Relaxed structures: SnS2

Films of SnS2 with (001) faces were cut to different thicknesses. Each has the bulk's composition, and bare surfaces. The in-plane lattice was held at the bulk's, and all atoms relaxed.

The (001) surface of SnS2 (Fd-3m), 7.9 Å film, relaxed in PBE (Quantum ESPRESSO):
18
Lattice="7.4578 0 0 0 7.4578 0 0 0 18.3473" pbc="T T F"
S 1.745 3.729 6.294
S 5.713 3.729 6.294
S 1.722 0 6.56
S 5.735 0 6.56
Sn 0 2.013 6.761
Sn 0 5.444 6.761
S 3.729 1.824 9.063
S 3.729 5.633 9.063
Sn 1.864 0 9.174
Sn 5.593 0 9.174
S 0 1.824 9.284
S 0 5.633 9.284
Sn 3.729 2.013 11.586
Sn 3.729 5.444 11.586
S 2.006 0 11.788
S 5.451 0 11.788
S 1.984 3.729 12.053
S 5.474 3.729 12.053

The (001) surface of SnS2 (Fd-3m), 10.6 Å film, relaxed in PBE (Quantum ESPRESSO):
24
Lattice="7.4578 0 0 0 7.4578 0 0 0 20.9866" pbc="T T F"
S 1.745 3.729 6.287
S 5.712 3.729 6.287
S 1.73 0 6.554
S 5.728 0 6.554
Sn 0 2.012 6.75
Sn 0 5.445 6.75
Sn 1.884 0 9.167
Sn 5.574 0 9.167
S 3.729 1.817 9.192
S 3.729 5.641 9.192
S 0 1.812 9.262
S 0 5.646 9.262
S 1.917 3.729 11.724
S 5.541 3.729 11.724
S 1.912 0 11.795
S 5.546 0 11.795
Sn 3.729 1.845 11.819
Sn 3.729 5.613 11.819
Sn 1.717 3.729 14.237
Sn 5.741 3.729 14.237
S 3.729 1.999 14.433
S 3.729 5.459 14.433
S 0 1.983 14.699
S 0 5.474 14.699
